Trigonal Ga2AlBP3Sb from first principles

This crystal was modelled from Ga2Al2P3Sb (P3m1; itself made from AlP by substitution) by making a 1 + 1 superlattice of Al and B (0001) planes (on the ordered crystal's own axes).

The geometry is from r2SCAN (VASP, 520 eV cutoff) under symmetry constraints. Values from PBEsol (VASP) and the machine-learned potential MACE-MPA-0 follow a separate relaxation.

Computing times, on virtual CPUs of a shared Intel Xeon server
Method | k-points | One run
r2SCAN (VASP) | 11×11×3 | 5.2 min on 1 CPU
PBEsol (VASP) | 11×11×3 | 2.1 min on 1 CPU
revTPSS (VASP) | 11×11×3 | 7.2 min on 1 CPU
HSE06 (VASP) | 12×12×4 | 39 min on 16 CPUs
HSEsol (VASP) | 6×6×2 | 6.3 min on 16 CPUs
MACE-MPA-0 | n/a | under 1 s on 1 CPU
One run is the wall time to compute the 8-atom cell from scratch, at fixed geometry with those k-points, plus any analysis of its bands, orbitals and charges, which differs between methods. HSE06 (VASP) takes its exact exchange from every second k-point along each axis.

The formation energy's elemental references include orthorhombic P. The density of states is a broadened average over interpolated bands, and can be 20% or more from the value at the Fermi level itself.

Method | Formation energy (eV/atom) | Volume per atom (Å³) | Bulk modulus (GPa) | Density of states within 0.4 eV of E_F (states/eV per atom)
r2SCAN | −0.138 | 20.04 | n/a | 0.13
PBEsol | −0.046 | 19.77 | n/a | 0.16
MACE-MPA-0 | −0.094 | 20.28 | 76 | n/a

It has no band gap in r2SCAN. It has none in HSE06 either.

At 0 K, MACE-MPA-0 finds no imaginary vibration in a supercell of 32 atoms.

The crystal is trigonal (P3m1). Its primitive cell in JSON:
{"lattice_angstrom": [[3.8075, 0.0, 0.0], [-1.9037, 3.2974, 0.0], [0.0, 0.0, 12.7686]], "species": ["B", "Al", "P", "P", "P", "Ga", "Ga", "Sb"], "fractional": [[0.0, 0.0, 0.2349], [0.0, 0.0, 0.7567], [0.3333, 0.6667, 0.1921], [0.3333, 0.6667, 0.6923], [0.0, 0.0, 0.9417], [0.3333, 0.6667, 0.0067], [0.3333, 0.6667, 0.5105], [0.0, 0.0, 0.4151]]}